Relaxed structures: CdZnSSe

In CdZnSSe, every Cd atom was replaced by Mg or Hg. Each began in the structure of CdZnSSe, and the atoms and the lattice relaxed within its symmetry.

CdZnSSe (P2/m), unstable to distortion according to a learned potential, relaxed in r2SCAN (our DFT code):
{"group": "P2/m", "cell": {"a": 6.622, "b": 3.82, "c": 6.625, "beta": 109.48}, "sites": [["Cd", "2n", 0.2465, 0.5, 0.7383], ["S", "1c", 0, 0, 0.5], ["S", "1h", 0.5, 0.5, 0.5], ["Se", "1b", 0, 0.5, 0], ["Se", "1d", 0.5, 0, 0], ["Zn", "2m", 0.2534, 0, 0.2567]]}

CdZnSSe (P2/m), unstable to distortion according to a learned potential, relaxed in PBEsol (our DFT code):
{"group": "P2/m", "cell": {"a": 6.548, "b": 3.779, "c": 6.57, "beta": 109.34}, "sites": [["Cd", "2n", 0.2463, 0.5, 0.7377], ["S", "1c", 0, 0, 0.5], ["S", "1h", 0.5, 0.5, 0.5], ["Se", "1b", 0, 0.5, 0], ["Se", "1d", 0.5, 0, 0], ["Zn", "2m", 0.2535, 0, 0.2587]]}

CdZnSSe (P2/m), unstable to distortion according to a learned potential, relaxed in SOGGA11 (VASP):
{"group": "P2/m", "cell": {"a": 6.605, "b": 3.81, "c": 6.612, "beta": 109.42}, "sites": [["Cd", "2n", 0.2465, 0.5, 0.7382], ["S", "1c", 0, 0, 0.5], ["S", "1h", 0.5, 0.5, 0.5], ["Se", "1b", 0, 0.5, 0], ["Se", "1d", 0.5, 0, 0], ["Zn", "2m", 0.2532, 0, 0.2582]]}

MgZnSSe (P2/m), unstable to distortion according to a learned potential, relaxed in r2SCAN (our DFT code):
{"group": "P2/m", "cell": {"a": 6.454, "b": 3.721, "c": 6.459, "beta": 109.55}, "sites": [["Mg", "2n", 0.2465, 0.5, 0.7365], ["S", "1c", 0, 0, 0.5], ["S", "1h", 0.5, 0.5, 0.5], ["Se", "1b", 0, 0.5, 0], ["Se", "1d", 0.5, 0, 0], ["Zn", "2m", 0.2537, 0, 0.2565]]}

MgZnSSe (P2/m), unstable to distortion according to a learned potential, relaxed in PBEsol (our DFT code):
{"group": "P2/m", "cell": {"a": 6.411, "b": 3.692, "c": 6.429, "beta": 109.53}, "sites": [["Mg", "2n", 0.2463, 0.5, 0.7357], ["S", "1c", 0, 0, 0.5], ["S", "1h", 0.5, 0.5, 0.5], ["Se", "1b", 0, 0.5, 0], ["Se", "1d", 0.5, 0, 0], ["Zn", "2m", 0.2541, 0, 0.2582]]}

MgZnSSe (P2/m), unstable to distortion according to a learned potential, relaxed in SOGGA11 (VASP):
{"group": "P2/m", "cell": {"a": 6.435, "b": 3.715, "c": 6.442, "beta": 109.5}, "sites": [["Mg", "2n", 0.2467, 0.5, 0.7374], ["S", "1c", 0, 0, 0.5], ["S", "1h", 0.5, 0.5, 0.5], ["Se", "1b", 0, 0.5, 0], ["Se", "1d", 0.5, 0, 0], ["Zn", "2m", 0.2531, 0, 0.2591]]}

HgZnSSe (P2/m), unstable to distortion according to a learned potential, relaxed in PBEsol (our DFT code):
{"group": "P2/m", "cell": {"a": 6.575, "b": 3.813, "c": 6.585, "beta": 109.08}, "sites": [["Hg", "2n", 0.2471, 0.5, 0.7398], ["S", "1c", 0, 0, 0.5], ["S", "1h", 0.5, 0.5, 0.5], ["Se", "1b", 0, 0.5, 0], ["Se", "1d", 0.5, 0, 0], ["Zn", "2m", 0.2529, 0, 0.2607]]}

HgZnSSe (P2/m), unstable to distortion according to a learned potential, relaxed in SOGGA11 (VASP):
{"group": "P2/m", "cell": {"a": 6.606, "b": 3.828, "c": 6.616, "beta": 109.13}, "sites": [["Hg", "2n", 0.2469, 0.5, 0.7399], ["S", "1c", 0, 0, 0.5], ["S", "1h", 0.5, 0.5, 0.5], ["Se", "1b", 0, 0.5, 0], ["Se", "1d", 0.5, 0, 0], ["Zn", "2m", 0.2531, 0, 0.2601]]}

HgZnSSe (P2/m), held on the lattice of CdZnSSe, relaxed in r2SCAN (our DFT code):
{"group": "P2/m", "cell": {"a": 6.621, "b": 3.82, "c": 6.625, "beta": 109.48}, "sites": [["Hg", "2n", 0.2469, 0.5, 0.7404], ["S", "1c", 0, 0, 0.5], ["S", "1h", 0.5, 0.5, 0.5], ["Se", "1b", 0, 0.5, 0], ["Se", "1d", 0.5, 0, 0], ["Zn", "2m", 0.2531, 0, 0.2602]]}

HgZnSSe (P2/m), held on the lattice of CdZnSSe, relaxed in PBEsol (our DFT code):
{"group": "P2/m", "cell": {"a": 6.548, "b": 3.779, "c": 6.57, "beta": 109.34}, "sites": [["Hg", "2n", 0.2468, 0.5, 0.7396], ["S", "1c", 0, 0, 0.5], ["S", "1h", 0.5, 0.5, 0.5], ["Se", "1b", 0, 0.5, 0], ["Se", "1d", 0.5, 0, 0], ["Zn", "2m", 0.2533, 0, 0.2608]]}

HgZnSSe (P2/m), held on the lattice of CdZnSSe, relaxed in SOGGA11 (VASP):
{"group": "P2/m", "cell": {"a": 6.605, "b": 3.809, "c": 6.612, "beta": 109.42}, "sites": [["Hg", "2n", 0.2468, 0.5, 0.7399], ["S", "1c", 0, 0, 0.5], ["S", "1h", 0.5, 0.5, 0.5], ["Se", "1b", 0, 0.5, 0], ["Se", "1d", 0.5, 0, 0], ["Zn", "2m", 0.2532, 0, 0.2603]]}
